Relaxed structures: GaAs

Films of GaAs with (110) faces were cut to different thicknesses. Each has the bulk's composition, and bare surfaces. The in-plane lattice was held at the bulk's, and all atoms relaxed.

The (110) surface of GaAs (F-43m), 6.1 Å film, relaxed in PBE (GPAW):
6
Lattice="5.7675 0 0 0 4.0782 0 0 0 17.0615" pbc="T T F"
As 4.354 0 6.255
Ga 3.099 2.039 6.874
Ga 5.494 0 8.531
As 1.228 2.039 8.531
Ga 3.099 2.039 10.188
As 4.354 0 10.806

The (110) surface of GaAs (F-43m), 14.2 Å film, relaxed in PBE (GPAW):
14
Lattice="5.7675 0 0 0 4.0782 0 0 0 25.1846" pbc="T T F"
As 4.423 0 6.234
Ga 3.218 2.039 6.936
Ga 5.658 0 8.424
As 1.341 2.039 8.533
As 4.262 0 10.53
Ga 2.811 2.039 10.571
Ga 5.681 0 12.592
As 1.357 2.039 12.592
Ga 2.811 2.039 14.613
As 4.262 0 14.655
As 1.341 2.039 16.652
Ga 5.658 0 16.761
Ga 3.218 2.039 18.248
As 4.423 0 18.951

The (110) surface of GaAs (F-43m), 18.3 Å film, relaxed in PBE (GPAW):
18
Lattice="5.7675 0 0 0 4.0782 0 0 0 29.2462" pbc="T T F"
As 4.439 0 6.223
Ga 3.235 2.039 6.929
Ga 5.675 0 8.412
As 1.358 2.039 8.527
As 4.278 0 10.516
Ga 2.826 2.039 10.568
Ga 5.703 0 12.571
As 1.378 2.039 12.594
As 4.27 0 14.623
Ga 2.829 2.039 14.623
Ga 5.703 0 16.676
As 1.378 2.039 16.652
As 4.278 0 18.73
Ga 2.826 2.039 18.678
As 1.358 2.039 20.719
Ga 5.675 0 20.834
Ga 3.235 2.039 22.317
As 4.439 0 23.023
